Relaxed structures: NbWMo2S8

One point defect at a time was put into NbWMo2S8: S vacancy (next to 2 Mo and 1 Nb); S-on-Mo antisite (site 1 of 2); W interstitial. The perfect cell has 24 atoms. Its lattice was held, and the atoms relaxed.

NbWMo2S8 (Pmm2), relaxed in PBE+D3(BJ) (VASP):
{"group": "Pmm2", "cell": {"a": 3.191, "b": 11.926, "c": 5.532}, "sites": [["Mo", "1b", 0, 0.5, 0.3351], ["Mo", "1c", 0.5, 0, 0.1678], ["Nb", "1d", 0.5, 0.5, 0.8306], ["S", "2g", 0, 0.1302, 0.3338], ["S", "2g", 0, 0.3673, 0.6621], ["S", "2h", 0.5, 0.1301, 0.8333], ["S", "2h", 0.5, 0.3696, 0.1711], ["W", "1a", 0, 0, 0.6658]]}

A neutral S vacancy (next to 2 Mo and 1 Nb) in NbWMo2S8 (Pmm2), 24-atom cell, relaxed in PBE+D3(BJ) (VASP):
23
Lattice="-6.3825 0 0 3.1912 0 5.5319 0 11.9261 0" pbc="T T T"
S -4.787 1.549 0.923
S -1.596 1.547 0.92
Nb -4.787 5.993 0.924
Nb -1.596 5.961 0.882
S -4.787 10.366 0.924
S -1.596 10.366 0.923
S -3.207 4.402 1.882
S 0.016 4.402 1.882
S -3.154 7.54 1.887
S -0.037 7.54 1.887
W -3.191 11.919 1.85
W 0 11.919 1.85
S -3.192 1.547 3.688
S 0.001 1.547 3.688
Mo -3.208 5.969 3.695
Mo 0.017 5.969 3.695
S -3.192 10.365 3.687
S 0 10.365 3.687
S -1.596 7.524 4.547
S -1.596 4.424 4.58
S 1.596 7.513 4.586
Mo -1.596 11.917 4.605
Mo 1.596 11.916 4.605

A neutral S-on-Mo antisite (site 1 of 2) in NbWMo2S8 (Pmm2), 24-atom cell, relaxed in PBE+D3(BJ) (VASP):
{"group": "Amm2", "cell": {"a": 11.926, "b": 6.382, "c": 11.064}, "sites": [["Mo", "2a", 0, 0, 0.1695], ["Mo", "4e", 0.5, 0.2494, 0.5843], ["Nb", "2b", 0.5, 0, 0.3364], ["Nb", "2b", 0.5, 0, 0.8368], ["S", "2a", 0, 0, 0.6019], ["S", "4c", 0.1297, 0, 0.8399], ["S", "4c", 0.1298, 0, 0.3361], ["S", "4c", 0.3693, 0, 0.1662], ["S", "4c", 0.3697, 0, 0.6667], ["S", "8f", 0.1315, 0.2413, 0.0865], ["S", "8f", 0.3671, 0.2498, 0.4209], ["W", "4d", 0, 0.2415, 0.9198]]}

A neutral W interstitial in NbWMo2S8 (Pmm2), 24-atom cell, relaxed in PBE+D3(BJ) (VASP):
25
Lattice="-6.3825 0 0 3.1912 0 5.5319 0 11.9261 0" pbc="T T T"
S -5.555 1.366 0.528
S -2.36 1.366 0.528
S -5.559 10.175 0.52
S -2.355 10.175 0.52
Nb -0.766 5.891 1.426
W -3.957 11.689 1.45
W -3.957 2.859 1.46
Nb -3.957 5.928 1.464
W -0.766 11.736 1.472
S -2.342 4.314 2.397
S 0.81 4.314 2.397
S -2.355 7.478 2.417
S 0.823 7.478 2.417
S -3.957 1.367 3.288
S -0.766 1.383 3.284
S -3.957 10.182 3.298
S -0.766 10.163 3.287
Mo -2.391 5.863 4.234
Mo 0.859 5.863 4.234
Mo -2.336 11.742 4.196
Mo 0.804 11.742 4.196
S -0.766 4.329 5.122
S 2.425 4.28 5.127
S -0.766 7.433 5.103
S 2.425 7.454 5.11
